Relaxed structures: CoPdNi2N

In CoPdNi2N, every Ni atom was replaced by Cu, Zn or Pt. Each began in the structure of CoPdNi2N, and the atoms and the lattice relaxed within its symmetry.

CoPdNi2N (P4/mmm), spin-polarized, relaxed in LDA (VASP):
{"group": "P4/mmm", "cell": {"a": 3.732, "c": 3.671}, "sites": [["Co", "1a", 0, 0, 0], ["N", "1b", 0, 0, 0.5], ["Ni", "2e", 0, 0.5, 0.5], ["Pd", "1c", 0.5, 0.5, 0]]}

CoPdNi2N (P4/mmm), spin-polarized, relaxed in OFR2 (VASP):
{"group": "P4/mmm", "cell": {"a": 3.783, "c": 3.71}, "sites": [["Co", "1a", 0, 0, 0], ["N", "1b", 0, 0, 0.5], ["Ni", "2e", 0, 0.5, 0.5], ["Pd", "1c", 0.5, 0.5, 0]]}

CoPdNi2N (P4/mmm), spin-polarized, relaxed in HSE12s (our DFT code):
{"group": "P4/mmm", "cell": {"a": 3.856, "c": 3.908}, "sites": [["Co", "1a", 0, 0, 0], ["N", "1b", 0, 0, 0.5], ["Ni", "2e", 0, 0.5, 0.5], ["Pd", "1c", 0.5, 0.5, 0]]}

CoPdNi2N (P4/mmm), spin-polarized, relaxed in HSE06 (our DFT code):
{"group": "P4/mmm", "cell": {"a": 3.823, "c": 3.863}, "sites": [["Co", "1a", 0, 0, 0], ["N", "1b", 0, 0, 0.5], ["Ni", "2e", 0, 0.5, 0.5], ["Pd", "1c", 0.5, 0.5, 0]]}

CoPdCu2N (P4/mmm), spin-polarized, relaxed in PBEsol (our DFT code):
{"group": "P4/mmm", "cell": {"a": 3.879, "c": 3.638}, "sites": [["Co", "1a", 0, 0, 0], ["Cu", "2e", 0, 0.5, 0.5], ["N", "1b", 0, 0, 0.5], ["Pd", "1c", 0.5, 0.5, 0]]}

CoPdCu2N (P4/mmm), spin-polarized, relaxed in LDA (VASP):
{"group": "P4/mmm", "cell": {"a": 3.848, "c": 3.591}, "sites": [["Co", "1a", 0, 0, 0], ["Cu", "2e", 0, 0.5, 0.5], ["N", "1b", 0, 0, 0.5], ["Pd", "1c", 0.5, 0.5, 0]]}

CoPdCu2N (P4/mmm), spin-polarized, relaxed in OFR2 (VASP):
{"group": "P4/mmm", "cell": {"a": 3.895, "c": 3.65}, "sites": [["Co", "1a", 0, 0, 0], ["Cu", "2e", 0, 0.5, 0.5], ["N", "1b", 0, 0, 0.5], ["Pd", "1c", 0.5, 0.5, 0]]}

CoPdZn2N (P4/mmm), relaxed in PBEsol (our DFT code):
{"group": "P4/mmm", "cell": {"a": 4.129, "c": 3.501}, "sites": [["Co", "1a", 0, 0, 0], ["N", "1b", 0, 0, 0.5], ["Pd", "1c", 0.5, 0.5, 0], ["Zn", "2e", 0, 0.5, 0.5]]}

CoPdZn2N (P4/mmm), relaxed in LDA (VASP):
{"group": "P4/mmm", "cell": {"a": 4.077, "c": 3.49}, "sites": [["Co", "1a", 0, 0, 0], ["N", "1b", 0, 0, 0.5], ["Pd", "1c", 0.5, 0.5, 0], ["Zn", "2e", 0, 0.5, 0.5]]}

CoPdZn2N (P4/mmm), relaxed in OFR2 (VASP):
{"group": "P4/mmm", "cell": {"a": 4.129, "c": 3.525}, "sites": [["Co", "1a", 0, 0, 0], ["N", "1b", 0, 0, 0.5], ["Pd", "1c", 0.5, 0.5, 0], ["Zn", "2e", 0, 0.5, 0.5]]}

CoPdZn2N (P4/mmm), relaxed in HSE06 (our DFT code):
{"group": "P4/mmm", "cell": {"a": 4.104, "c": 3.603}, "sites": [["Co", "1a", 0, 0, 0], ["N", "1b", 0, 0, 0.5], ["Pd", "1c", 0.5, 0.5, 0], ["Zn", "2e", 0, 0.5, 0.5]]}

CoPdPt2N (P4/mmm), spin-polarized, unstable to distortion according to a learned potential, relaxed in PBEsol (our DFT code):
{"group": "P4/mmm", "cell": {"a": 4.173, "c": 3.652}, "sites": [["Co", "1a", 0, 0, 0], ["N", "1b", 0, 0, 0.5], ["Pd", "1c", 0.5, 0.5, 0], ["Pt", "2e", 0, 0.5, 0.5]]}

CoPdPt2N (P4/mmm), spin-polarized, unstable to distortion according to a learned potential, relaxed in LDA (VASP):
{"group": "P4/mmm", "cell": {"a": 4.163, "c": 3.596}, "sites": [["Co", "1a", 0, 0, 0], ["N", "1b", 0, 0, 0.5], ["Pd", "1c", 0.5, 0.5, 0], ["Pt", "2e", 0, 0.5, 0.5]]}

CoPdPt2N (P4/mmm), spin-polarized, unstable to distortion according to a learned potential, relaxed in OFR2 (VASP):
{"group": "P4/mmm", "cell": {"a": 4.2, "c": 3.656}, "sites": [["Co", "1a", 0, 0, 0], ["N", "1b", 0, 0, 0.5], ["Pd", "1c", 0.5, 0.5, 0], ["Pt", "2e", 0, 0.5, 0.5]]}

CoPdPt2N (P4/mmm), spin-polarized, unstable to distortion according to a learned potential, relaxed in HSE12s (our DFT code) (doubtful):
{"group": "P4/mmm", "cell": {"a": 4.115, "c": 3.991}, "sites": [["Co", "1a", 0, 0, 0], ["N", "1b", 0, 0, 0.5], ["Pd", "1c", 0.5, 0.5, 0], ["Pt", "2e", 0, 0.5, 0.5]]}

CoPdPt2N (P4/mmm), spin-polarized, unstable to distortion according to a learned potential, relaxed in HSE06 (our DFT code) (doubtful):
{"group": "P4/mmm", "cell": {"a": 4.129, "c": 3.922}, "sites": [["Co", "1a", 0, 0, 0], ["N", "1b", 0, 0, 0.5], ["Pd", "1c", 0.5, 0.5, 0], ["Pt", "2e", 0, 0.5, 0.5]]}

CoPdPt2N (P4/mmm), held on the lattice of CoPdNi2N, spin-polarized, relaxed in r2SCAN (our DFT code):
{"group": "P4/mmm", "cell": {"a": 3.797, "c": 3.741}, "sites": [["Co", "1a", 0, 0, 0], ["N", "1b", 0, 0, 0.5], ["Pd", "1c", 0.5, 0.5, 0], ["Pt", "2e", 0, 0.5, 0.5]]}

CoPdPt2N (P4/mmm), held on the lattice of CoPdNi2N, spin-polarized, relaxed in PBEsol (our DFT code):
{"group": "P4/mmm", "cell": {"a": 3.765, "c": 3.708}, "sites": [["Co", "1a", 0, 0, 0], ["N", "1b", 0, 0, 0.5], ["Pd", "1c", 0.5, 0.5, 0], ["Pt", "2e", 0, 0.5, 0.5]]}

CoPdPt2N (P4/mmm), held on the lattice of CoPdNi2N, spin-polarized, relaxed in LDA (VASP):
{"group": "P4/mmm", "cell": {"a": 3.732, "c": 3.671}, "sites": [["Co", "1a", 0, 0, 0], ["N", "1b", 0, 0, 0.5], ["Pd", "1c", 0.5, 0.5, 0], ["Pt", "2e", 0, 0.5, 0.5]]}

CoPdPt2N (P4/mmm), held on the lattice of CoPdNi2N, spin-polarized, relaxed in OFR2 (VASP):
{"group": "P4/mmm", "cell": {"a": 3.783, "c": 3.711}, "sites": [["Co", "1a", 0, 0, 0], ["N", "1b", 0, 0, 0.5], ["Pd", "1c", 0.5, 0.5, 0], ["Pt", "2e", 0, 0.5, 0.5]]}

CoPdPt2N (P4/mmm), held on the lattice of CoPdNi2N, spin-polarized, relaxed in HSE06 (our DFT code):
{"group": "P4/mmm", "cell": {"a": 3.831, "c": 3.823}, "sites": [["Co", "1a", 0, 0, 0], ["N", "1b", 0, 0, 0.5], ["Pd", "1c", 0.5, 0.5, 0], ["Pt", "2e", 0, 0.5, 0.5]]}
